Crystal record: Sr6Ag3Al2Sn (C2)

This crystal was derived from Sr2AgAl (Amm2) by replacing 33.3% of the Al by Sn in an ordered pattern.

The geometry is from r2SCAN (our DFT code, 500 eV cutoff) under symmetry constraints. Values from the hybrid HSE06 (our DFT code) and PBEsol (our DFT code) follow a separate relaxation.

Computing times, on virtual CPUs of a shared AMD EPYC server
Method | k-points | One run
r2SCAN (our DFT code) | 5×4×4 | 2.6 min on 1 CPU
PBEsol (our DFT code) | 5×4×4 | 87 s on 1 CPU
r2SCAN+D3(BJ)-ATM (our DFT code) | 5×4×4 | 1.7 min on 1 CPU
rMS-RPBEl (VASP) | 5×4×4 | not given
HSE06 (our DFT code) | 5×4×4 | 2 min on 6 CPUs
One run is the wall time to compute the 12-atom cell from scratch, at fixed geometry with those k-points, plus any analysis of its bands, orbitals and charges, which differs between methods.

HSE06 tends to make a metal's bands too wide and its moments too large, so a GGA is often nearer to measurement. The density of states is a broadened average over interpolated bands, and can be 20% or more from the value at the Fermi level itself.

The crystal is monoclinic (C2). Its primitive cell in extended XYZ format, in Å:
12
Lattice="-4.853 -4.6646 0 4.8561 -2.3347 5.855 -4.8561 2.3347 5.855" pbc="T T T"
Sn -2.425 -4.665 4.926
Al -2.439 0.054 4.798
Al -2.415 -2.386 10.653
Sr 4.819 -2.337 5.829
Sr 0.001 -2.333 5.823
Sr -4.817 -2.329 5.829
Sr -2.425 -4.665 8.301
Sr -2.43 0.01 8.341
Sr -2.424 -2.342 2.486
Ag -0.105 -0.013 3.506
Ag 0.001 -2.333 9.447
Ag -4.749 -2.318 9.361

Formation energy (eV/atom): r2SCAN gives −0.308, HSE06 gives −0.278, PBEsol gives −0.281
Volume per atom (Å³): r2SCAN gives 33.16, HSE06 gives 33.57, PBEsol gives 31.70
Bulk modulus (GPa): HSE06 gives 26, PBEsol gives 29
Density of states within 0.4 eV of E_F (states/eV per atom): r2SCAN gives 0.73, HSE06 gives 0.56, PBEsol gives 0.77
Shear modulus (GPa): HSE06 gives 13
Debye temperature from elasticity (K): HSE06 gives 178

It has no band gap in r2SCAN. It has none in HSE06 either.

At 0 K, r2SCAN finds no imaginary vibration at the zone centre.